Crystal record: La2Cu2O5 (C2/m)

The starting structure is a calculated one from the Alexandria database (agm005566114).

Method
The geometry is from r2SCAN (VASP, 520 eV cutoff) under symmetry constraints. Single-point runs followed with the hybrid HSE06 (VASP). Values from PBEsol (Quantum ESPRESSO) and the machine-learned potential SevenNet-0 follow a separate relaxation.

Computing times, on virtual CPUs of a shared Intel Xeon server
Method | k-points | One run
r2SCAN (VASP) | 9×9×7 | not given
r2SCAN (GPAW) | 9×9×7 | 35 min on 8 CPUs
PBEsol (Quantum ESPRESSO) | 9×9×7 | not given
OFR2 (VASP) | 9×9×7 | not given
HSE06 (VASP) | 8×8×6 | not given
SevenNet-0 | n/a | under 1 s on 1 CPU
PBEsol+DMFT (w2dynamics) | 10×8×10 | not given
One run is the wall time to compute the 9-atom cell from scratch, at fixed geometry with those k-points, plus any analysis of its bands, orbitals and charges, which differs between methods. HSE06 (VASP) takes its exact exchange from every second k-point along each axis. DMFT's k-points and times are for primitive cells, which can have fewer atoms, and one run covers its bands and all the iterations of its loop.

HSE06 tends to make a metal's bands too wide and its moments too large, so a GGA is often nearer to measurement. The density of states is a broadened average over interpolated bands, and can be 20% or more from the value at the Fermi level itself.

Structure
The crystal is monoclinic (C2/m). Its primitive cell in POSCAR format:
La2Cu2O5
1.0
6.5506 -2.0191 -0.021
6.5506 2.0191 -0.021
-1.7481 0 4.779
O Cu La
5 2 2
Direct
0 0 0
0.1852 0.1852 0.5754
0.8148 0.8148 0.4246
0.412 0.412 0.2082
0.588 0.588 0.7918
0.0951 0.0951 0.7915
0.9049 0.9049 0.2085
0.3809 0.3809 0.6787
0.6191 0.6191 0.3213

Properties
Property | r2SCAN | HSE06 | PBEsol | SevenNet-0
Formation energy (eV/atom) | −2.417 | n/a | −2.212 | −2.192
Volume per atom (Å³) | 14.03 | n/a | 13.76 | 14.25
Bulk modulus (GPa) | n/a | n/a | n/a | 106
Density of states at E_F (states/eV per atom) | 0.26 | 0.15 | 0.27 | n/a

It has no band gap in r2SCAN, and the states at the Fermi level are mainly Cu d and O p. It has none in HSE06 either. Dynamical mean-field theory (PBEsol+DMFT in w2dynamics; U = 9.4 eV and J = 0.98 eV on Cu d; a static U of 8 eV on O p; no 4f states) describes the paramagnet at 600 K. Such results depend on U and J, and some true Mott insulators stay metals. The paramagnet is a metal whose quasiparticles are damped, so its mass enhancement is rough. It has a mass enhancement of 3.7 and no large unscreened d moment.

Stability
At 0 K, SevenNet-0 finds no imaginary vibration in a supercell of 72 atoms.